FeCo5Mg2 (I4/mmm)

This crystal was derived from FeCo5Zn2 (I4/mmm) by replacing Zn by Mg.

VASP relaxed the cell in PBEsol, with PBE PAW potentials (Mg, Fe, Co), a 520 eV cutoff, Gaussian smearing of 0.1 eV. A copy was also relaxed with the machine-learned potential MACE-MPA-0 and LDA (GPAW).

Computing times, on virtual CPUs of a shared Intel Xeon server
Method | k-points | One run
PBEsol (VASP) | 9×9×9 | not given
LDA (GPAW) | 9×9×9 | 6.3 min on 8 CPUs
MACE-MPA-0 | n/a | under 1 s on 1 CPU
PBEsol+DMFT (w2dynamics) | 10×10×10 | not given
One run is the wall time to compute the 8-atom cell from scratch, at fixed geometry with those k-points, plus any analysis of its bands, orbitals and charges, which differs between methods. DMFT's k-points and times are for primitive cells, which can have fewer atoms, and one run covers its bands and all the iterations of its loop.

The anisotropy is the energy with the spins across an axis, as a mean over such directions, less that with them along it. Here that axis is the crystal's main axis of symmetry. It is the spin-orbit part alone, with no dipolar or shape energy, for a perfectly ordered crystal at 0 K, from the magnetic force theorem on a finer k-mesh than the one listed (in the first method, 16×16×16). In tests on 17 metals, PBEsol gave the measured sign for 16, but came within a factor of two for only 10. The spins were started parallel, and another order may lie lower.

Tetragonal, I4/mmm (No. 139), with a = 3.994 Å, c = 12.118 Å
Fe 2a (0, 0, 0)
Co 2b (0, 0, 1/2), 8g (0, 1/2, 0.1075)
Mg 4e (0, 0, 0.2502)

Formation energy (eV/atom): PBEsol gives 0.100, MACE-MPA-0 gives 0.082, LDA gives 0.099
Spin moment per atom (μB): PBEsol gives 1.15, LDA gives 1.11
Volume per atom (Å³): PBEsol gives 12.08, MACE-MPA-0 gives 12.63, LDA gives 11.64
Magnetocrystalline anisotropy (positive for an easy axis), in meV/atom: PBEsol gives −0.040
Magnetocrystalline anisotropy per volume (positive for an easy axis), in MJ/m³: PBEsol gives −0.53

It has no band gap in PBEsol, and the states at the Fermi level are mainly Co d. Dynamical mean-field theory (PBEsol+DMFT in w2dynamics; U = 7.3 eV and J = 0.88 eV on Co d; U = 6.6 eV and J = 0.82 eV on Fe d) describes the paramagnet at 600 K. Such results depend on U and J. The paramagnet is a metal whose carriers scatter off the localised d electrons of Fe, so no mass enhancement is given. It has unscreened d moments of up to 2.2 μB.

At 0 K, MACE-MPA-0 finds no imaginary vibration in a supercell of 64 atoms. In PBEsol it is unstable against its elements.